Computed properties of Na2As2SnS6 (P-3)

This crystal was built from Tl2As2SnS6 (P-3) by replacing Tl by Na.

How was it computed?
PBEsol: plane-wave DFT (VASP), gave the structure
G0W0@PBE: many-body GW (VASP), at the PBEsol geometry
SevenNet-0: machine-learned potential, relaxed for itself

Computing times, on virtual CPUs of a shared server
Method | k-points | One run
PBEsol (VASP) | 5×5×4 | not given
r2SCAN (GPAW) | 5×5×4 | 2.9 min on 4 CPUs
HSE06@PBE (GPAW) | 3×3×2 | 1.7 min on 2 CPUs
G0W0@PBE (VASP) | 2×2×2 | not given
SevenNet-0 | n/a | under 1 s on 1 CPU
One run is the wall time to compute the 11-atom cell from scratch, at fixed geometry with those k-points, plus any analysis of its bands, orbitals and charges, which differs between methods.

The G0W0@PBE k-mesh misses a band edge, which was reached by a step of 0.18 eV along the PBEsol bands. The formation energy's elemental references include the S8 molecule.

Where are the atoms?
data_Na2As2SnS6
_symmetry_space_group_name_H-M 'P-3'
_symmetry_Int_Tables_number 147
_cell_length_a 6.534
_cell_length_b 6.534
_cell_length_c 6.633
_cell_angle_alpha 90
_cell_angle_beta 90
_cell_angle_gamma 120
loop_
_atom_site_label
_atom_site_fract_x
_atom_site_fract_y
_atom_site_fract_z
S1 0.0698 0.343 0.2326
As1 0.3333 0.6667 0.0487
Sn1 0 0 0
Na1 0.6667 0.3333 0.4237

What is known of its stability?
At 0 K, PBEsol finds no imaginary vibration at the zone centre.

What does the calculation predict?
Property | Method and value
Band gap (eV) | PBEsol gives 0.88, G0W0@PBE gives 1.75
Formation energy (eV/atom) | PBEsol gives −0.561, SevenNet-0 gives −0.534
Volume per atom (Å³) | PBEsol gives 22.30, SevenNet-0 gives 23.79
Mean static permittivity | PBEsol gives 15.1
Bulk modulus (GPa) | PBEsol gives 34, SevenNet-0 gives 21
Harmonic-mean electron mass (m_e) | PBEsol gives 0.374

In PBEsol the gap is indirect; the valence edge is mainly S p; the conduction edge is mainly Sn s and S p. Local-orbital PBE in the program CP2K has no result, as its relaxation didn't settle in 14 steps.